Relaxed structures from a DFT study of As on P's site in AlP (F-43m); neutral

They can include metastable forms, forms that only their symmetry keeps from distorting, and reference structures, such as a clean host or a free molecule. Many lattices were held, and may come from another functional.

A supercell with the defect (32 Al, 1 As and 31 P atoms), relaxed in r2SCAN:
64
Lattice="0 10.945 0 -10.945 0 0 0 0 10.945" pbc="T T T"
Al -5.47 0 -0.001
Al -2.738 2.737 -0.001
Al 0 5.475 -0.001
Al -8.208 8.207 -0.001
As -9.577 1.368 1.369
P -4.105 1.368 1.369
P -6.83 4.115 1.37
P -1.38 4.115 1.368
P -9.577 6.84 1.369
P -4.105 6.84 1.369
P -6.83 9.565 1.368
P -1.38 9.565 1.37
Al -2.738 0 2.736
Al -5.47 2.737 2.736
Al -8.208 5.475 2.736
Al -2.741 5.478 2.737
Al -5.467 8.204 2.737
Al 0 8.207 2.736
Al -0.034 2.771 2.77
Al -8.174 10.911 2.77
P -6.83 1.369 4.116
P -1.38 1.367 4.116
P -9.576 4.115 4.116
P -4.105 4.105 4.106
P -6.84 6.84 4.106
P -1.369 6.84 4.106
P -9.578 9.565 4.116
P -4.105 9.576 4.106
Al -5.467 -0.001 5.477
Al 0 0 5.474
Al -8.208 2.737 5.474
Al -2.741 2.738 5.477
Al -5.472 5.473 5.472
Al -0.001 5.478 5.477
Al -8.207 8.204 5.477
Al -2.736 8.209 5.472
P -9.577 1.368 6.841
P -4.105 1.368 6.841
P -6.84 4.105 6.841
P -1.369 4.105 6.841
P -9.577 6.84 6.841
P -4.105 6.84 6.841
P -6.84 9.576 6.841
P -1.369 9.576 6.841
Al -8.208 0 8.206
Al -2.741 -0.001 8.203
Al -5.467 2.738 8.203
Al 0 2.737 8.206
Al -8.207 5.478 8.203
Al -2.736 5.473 8.208
Al -5.472 8.209 8.208
Al -0.001 8.204 8.203
P -6.83 1.367 9.566
P -1.38 1.369 9.566
P -9.578 4.115 9.566
P -4.105 4.105 9.576
P -6.84 6.84 9.576
P -1.369 6.84 9.576
P -9.576 9.565 9.566
P -4.105 9.576 9.576
Al -8.174 2.771 10.91
Al -5.467 5.478 10.943
Al -2.741 8.204 10.943
Al -0.034 10.911 10.91

A supercell with the defect (108 Al, 1 As and 107 P atoms), relaxed in r2SCAN:
216
Lattice="0 16.4175 0 -16.4175 0 0 0 0 16.4175" pbc="T T T"
Al -10.942 0 0
Al -5.473 -0.001 -0.001
Al -8.208 2.737 -0.001
Al -2.739 2.736 0
Al -10.936 5.481 -0.001
Al -5.473 5.473 -0.001
Al 0 5.475 0
Al -13.68 8.209 -0.001
Al -8.206 8.211 -0.001
Al -2.737 8.21 -0.001
Al -10.944 10.944 -0.001
Al -5.475 10.943 -0.001
Al -0.001 10.944 -0.001
Al -13.681 13.679 0
Al -8.208 13.681 -0.001
Al -2.745 13.673 -0.001
As -15.049 1.368 1.368
P -9.575 1.368 1.368
P -4.106 1.368 1.368
P -12.3 4.117 1.369
P -6.841 4.105 1.368
P -1.381 4.117 1.368
P -15.049 6.842 1.368
P -9.572 6.846 1.369
P -4.11 6.846 1.367
P -12.313 9.577 1.368
P -6.841 9.577 1.368
P -1.369 9.577 1.368
P -15.049 12.311 1.368
P -9.572 12.308 1.367
P -4.11 12.308 1.369
P -12.3 15.036 1.368
P -6.841 15.049 1.368
P -1.381 15.036 1.369
Al -8.208 -0.001 2.737
Al -2.739 0 2.736
Al -10.942 2.736 2.736
Al -5.473 2.737 2.737
Al -13.681 5.475 2.736
Al -8.208 5.473 2.737
Al -2.745 5.481 2.737
Al -10.944 8.21 2.737
Al -5.475 8.211 2.737
Al -0.001 8.209 2.737
Al -13.68 10.944 2.737
Al -8.206 10.943 2.737
Al -2.737 10.944 2.737
Al -10.936 13.673 2.737
Al -5.473 13.681 2.737
Al 0 13.679 2.736
Al -0.035 2.772 2.772
Al -13.646 16.382 2.772
P -12.3 1.369 4.117
P -6.841 1.368 4.105
P -1.381 1.367 4.117
P -15.049 4.117 4.117
P -9.576 4.105 4.105
P -4.106 4.106 4.106
P -12.313 6.842 4.105
P -6.841 6.841 4.105
P -1.37 6.842 4.106
P -15.049 9.577 4.105
P -9.576 9.577 4.105
P -4.105 9.577 4.105
P -12.312 12.311 4.106
P -6.841 12.312 4.105
P -1.369 12.312 4.105
P -15.05 15.036 4.117
P -9.575 15.048 4.106
P -4.105 15.049 4.105
Al -10.936 -0.001 5.481
Al -5.473 0 5.473
Al 0 0 5.475
Al -13.681 2.736 5.475
Al -8.208 2.737 5.473
Al -2.745 2.737 5.481
Al -10.945 5.473 5.473
Al -5.474 5.474 5.474
Al -0.001 5.481 5.481
Al -13.681 8.21 5.473
Al -8.209 8.209 5.473
Al -2.737 8.21 5.474
Al -10.944 10.944 5.474
Al -5.472 10.945 5.473
Al 0 10.944 5.473
Al -13.68 13.673 5.481
Al -8.208 13.68 5.474
Al -2.736 13.681 5.473
P -15.049 1.368 6.842
P -9.572 1.369 6.846
P -4.11 1.367 6.846
P -12.313 4.105 6.842
P -6.841 4.105 6.841
P -1.37 4.106 6.843
P -15.048 6.846 6.846
P -9.577 6.841 6.841
P -4.105 6.841 6.841
P -12.312 9.577 6.841
P -6.841 9.577 6.841
P -1.369 9.577 6.841
P -15.051 12.308 6.846
P -9.576 12.312 6.841
P -4.105 12.313 6.841
P -12.312 15.048 6.843
P -6.841 15.048 6.841
P -1.369 15.049 6.842
Al -13.68 -0.001 8.209
Al -8.206 -0.001 8.211
Al -2.737 0 8.21
Al -10.944 2.737 8.21
Al -5.475 2.737 8.211
Al -0.001 2.737 8.209
Al -13.681 5.473 8.21
Al -8.209 5.473 8.209
Al -2.737 5.474 8.21
Al -10.944 8.209 8.209
Al -5.473 8.209 8.209
Al -0.001 8.211 8.211
Al -13.68 10.943 8.211
Al -8.208 10.945 8.209
Al -2.737 10.945 8.209
Al -10.944 13.68 8.21
Al -5.472 13.681 8.209
Al 0 13.681 8.21
P -12.313 1.368 9.577
P -6.841 1.368 9.577
P -1.369 1.368 9.577
P -15.049 4.105 9.577
P -9.576 4.105 9.577
P -4.105 4.105 9.577
P -12.312 6.841 9.577
P -6.841 6.841 9.577
P -1.369 6.841 9.577
P -15.049 9.577 9.577
P -9.577 9.577 9.577
P -4.105 9.577 9.577
P -12.312 12.312 9.577
P -6.841 12.313 9.577
P -1.369 12.312 9.577
P -15.049 15.049 9.577
P -9.576 15.048 9.577
P -4.105 15.048 9.577
Al -10.944 0 10.944
Al -5.475 -0.001 10.943
Al -0.001 -0.001 10.944
Al -13.68 2.737 10.944
Al -8.206 2.737 10.943
Al -2.737 2.737 10.944
Al -10.944 5.474 10.944
Al -5.472 5.473 10.945
Al 0 5.473 10.944
Al -13.68 8.211 10.943
Al -8.208 8.209 10.945
Al -2.737 8.209 10.945
Al -10.944 10.945 10.945
Al -5.473 10.945 10.945
Al -0.001 10.943 10.943
Al -13.681 13.681 10.944
Al -8.209 13.681 10.945
Al -2.737 13.68 10.944
P -15.049 1.368 12.312
P -9.572 1.367 12.308
P -4.11 1.369 12.308
P -12.312 4.106 12.311
P -6.841 4.105 12.312
P -1.369 4.105 12.312
P -15.05 6.846 12.308
P -9.576 6.841 12.313
P -4.105 6.841 12.313
P -12.312 9.577 12.312
P -6.841 9.577 12.313
P -1.369 9.577 12.312
P -15.048 12.308 12.308
P -9.577 12.313 12.313
P -4.105 12.312 12.313
P -12.313 15.049 12.312
P -6.841 15.048 12.312
P -1.37 15.048 12.311
Al -13.681 0 13.679
Al -8.208 0 13.68
Al -2.745 -0.001 13.672
Al -10.936 2.737 13.672
Al -5.473 2.737 13.68
Al 0 2.736 13.679
Al -13.68 5.481 13.672
Al -8.208 5.474 13.68
Al -2.736 5.473 13.681
Al -10.944 8.21 13.68
Al -5.472 8.209 13.68
Al 0 8.21 13.68
Al -13.681 10.944 13.68
Al -8.209 10.945 13.68
Al -2.737 10.944 13.68
Al -10.945 13.681 13.681
Al -5.474 13.68 13.68
Al -0.001 13.673 13.672
P -12.3 1.368 15.037
P -6.841 1.368 15.049
P -1.381 1.369 15.037
P -15.05 4.117 15.037
P -9.575 4.106 15.048
P -4.105 4.105 15.049
P -12.312 6.842 15.048
P -6.841 6.841 15.049
P -1.369 6.842 15.049
P -15.049 9.577 15.049
P -9.576 9.577 15.049
P -4.105 9.577 15.049
P -12.313 12.312 15.049
P -6.841 12.312 15.049
P -1.37 12.311 15.048
P -15.049 15.036 15.037
P -9.576 15.049 15.049
P -4.106 15.048 15.048
Al -13.646 2.772 16.382
Al -0.035 16.382 16.382

A supercell with the defect (32 Al, 1 As and 31 P atoms), relaxed in HSE06 with r2SCAN's correction to the forces for the k-mesh:
64
Lattice="0 10.9393 0 -10.9393 0 0 0 0 10.9393" pbc="T T T"
Al -5.467 0.001 0
Al -2.736 2.735 -0.001
Al 0.001 5.472 0
Al -8.204 8.203 -0.001
As -9.573 1.367 1.368
P -4.103 1.367 1.368
P -6.826 4.113 1.369
P -1.379 4.113 1.367
P -9.572 6.837 1.368
P -4.103 6.837 1.368
P -6.826 9.56 1.367
P -1.379 9.56 1.369
Al -2.736 0.001 2.734
Al -5.467 2.735 2.734
Al -8.204 5.472 2.734
Al -2.74 5.475 2.735
Al -5.464 8.2 2.735
Al 0.001 8.203 2.734
Al -0.034 2.77 2.769
Al -8.17 10.905 2.769
P -6.826 1.368 4.114
P -1.379 1.366 4.114
P -9.571 4.113 4.114
P -4.103 4.103 4.104
P -6.837 6.836 4.104
P -1.369 6.837 4.104
P -9.573 9.56 4.114
P -4.102 9.571 4.104
Al -5.464 -0.001 5.474
Al 0.001 0.001 5.471
Al -8.204 2.735 5.471
Al -2.74 2.736 5.474
Al -5.469 5.47 5.469
Al -0.001 5.475 5.474
Al -8.203 8.2 5.474
Al -2.734 8.205 5.469
P -9.572 1.367 6.838
P -4.103 1.367 6.838
P -6.837 4.103 6.837
P -1.369 4.103 6.838
P -9.572 6.837 6.838
P -4.103 6.837 6.838
P -6.837 9.571 6.838
P -1.369 9.571 6.837
Al -8.204 0.001 8.202
Al -2.74 -0.001 8.199
Al -5.464 2.736 8.199
Al 0.001 2.735 8.202
Al -8.203 5.475 8.199
Al -2.734 5.47 8.204
Al -5.469 8.205 8.204
Al -0.001 8.2 8.199
P -6.826 1.366 9.561
P -1.379 1.368 9.561
P -9.573 4.113 9.561
P -4.102 4.103 9.572
P -6.837 6.837 9.572
P -1.369 6.836 9.572
P -9.571 9.56 9.561
P -4.103 9.571 9.572
Al -8.17 2.77 10.905
Al -5.464 5.475 10.938
Al -2.74 8.2 10.938
Al -0.034 10.905 10.904

A supercell with the defect (32 Al, 1 As and 31 P atoms), relaxed in PBEsol with r2SCAN's correction to the forces for the k-mesh:
64
Lattice="0 10.9427 0 -10.9427 0 0 0 0 10.9427" pbc="T T T"
Al -5.469 0 0
Al -2.737 2.736 0
Al 0 5.474 0
Al -8.207 8.206 0
As -9.575 1.367 1.368
P -4.104 1.367 1.368
P -6.828 4.115 1.37
P -1.38 4.115 1.367
P -9.575 6.839 1.368
P -4.104 6.839 1.368
P -6.828 9.563 1.367
P -1.38 9.563 1.37
Al -2.737 0.001 2.735
Al -5.469 2.736 2.735
Al -8.207 5.474 2.735
Al -2.741 5.477 2.736
Al -5.465 8.202 2.736
Al 0.001 8.206 2.735
Al -0.035 2.772 2.771
Al -8.171 10.907 2.771
P -6.828 1.369 4.116
P -1.38 1.366 4.116
P -9.574 4.115 4.116
P -4.104 4.104 4.105
P -6.839 6.838 4.105
P -1.369 6.839 4.105
P -9.577 9.563 4.116
P -4.104 9.574 4.105
Al -5.465 -0.001 5.476
Al 0.001 0.001 5.473
Al -8.207 2.736 5.473
Al -2.741 2.737 5.476
Al -5.471 5.472 5.471
Al -0.001 5.477 5.476
Al -8.205 8.202 5.476
Al -2.735 8.207 5.471
P -9.575 1.367 6.84
P -4.104 1.367 6.84
P -6.839 4.104 6.839
P -1.369 4.104 6.84
P -9.575 6.839 6.84
P -4.104 6.839 6.84
P -6.839 9.574 6.84
P -1.369 9.574 6.839
Al -8.207 0 8.205
Al -2.741 -0.001 8.201
Al -5.465 2.737 8.201
Al 0 2.736 8.205
Al -8.205 5.477 8.201
Al -2.735 5.472 8.206
Al -5.471 8.207 8.206
Al -0.001 8.202 8.201
P -6.828 1.366 9.564
P -1.38 1.369 9.564
P -9.577 4.115 9.564
P -4.104 4.104 9.575
P -6.839 6.839 9.575
P -1.369 6.838 9.575
P -9.574 9.563 9.564
P -4.104 9.574 9.575
Al -8.171 2.772 10.906
Al -5.465 5.477 10.941
Al -2.741 8.202 10.941
Al -0.035 10.907 10.906
